ScRhIn5 (P4/mmm)

This crystal was derived from ScPdIn5 (P4/mmm) by replacing Pd by Rh.

We optimised the atoms and lattice with plane-wave r2SCAN, keeping the symmetry. For comparison we relaxed it with PBEsol and the machine-learned potential PET-OMAD-S.

Computing times, on virtual CPUs of a shared Intel Xeon server
Method | k-points | One run
r2SCAN | 8×8×5 | 69 s on 1 CPU
PBEsol | 8×8×5 | 43 s on 1 CPU
r2SCAN+D3(BJ)-ATM | 8×8×5 | 48 s on 1 CPU
HSE06 | 7×7×4 | 57 s on 4 CPUs
PET-OMAD-S | n/a | under 1 s on 1 CPU
PBEsol+DMFT (w2dynamics) | 8×8×6 | not given
One run is the wall time to compute the 7-atom cell from scratch, at fixed geometry with those k-points, plus any analysis of its bands, orbitals and charges, which differs between methods. DMFT's k-points and times are for primitive cells, which can have fewer atoms, and one run covers its bands and all the iterations of its loop.

The resistivity is only the part that phonons cause in a perfect, ordered crystal, by the Boltzmann equation with harmonic phonons and no thermal expansion. In tests, half of 74 compounds measured 1.1 to 2 times r2SCAN's value, or 1.2 to 2.1 times PBEsol's, in part from their defects. A quarter measured more, carbides often several times as much, and a few about a third less than was computed. The mean over directions is the inverse of the mean conductivity, and is near a polycrystal's value.

{"space_group": "P4/mmm (No. 123)", "abc_angstrom": [4.57, 4.57, 7.297], "angles": [90, 90, 90], "sites": [["Sc", "1a", 0, 0, 0], ["Rh", "1b", 0, 0, 0.5], ["In", "1c", 0.5, 0.5, 0], ["In", "4i", 0, 0.5, 0.2953]]}

At 0 K, r2SCAN finds no imaginary vibration in a supercell of 126 atoms.

Property | r2SCAN | PBEsol | PET-OMAD-S
Formation energy (eV/atom) | −0.464 | −0.397 | −0.396
Volume per atom (Å³) | 21.77 | 21.30 | 21.30
Resistivity from phonons at 300 K (mean over directions), in μΩ cm | 15.3 | 15.3 | n/a
Bulk modulus (GPa) | n/a | 84 | 80

It has no band gap in r2SCAN, and the states at the Fermi level are mainly In p and Sc d. It has none in HSE06 either. Dynamical mean-field theory (PBEsol+DMFT in w2dynamics; U = 4.5 eV and J = 0.67 eV on Rh d) describes the paramagnet at 600 K. Such results depend on U and J. The paramagnet is a Fermi liquid. It has a mass enhancement of 1.0 and no large unscreened d moment.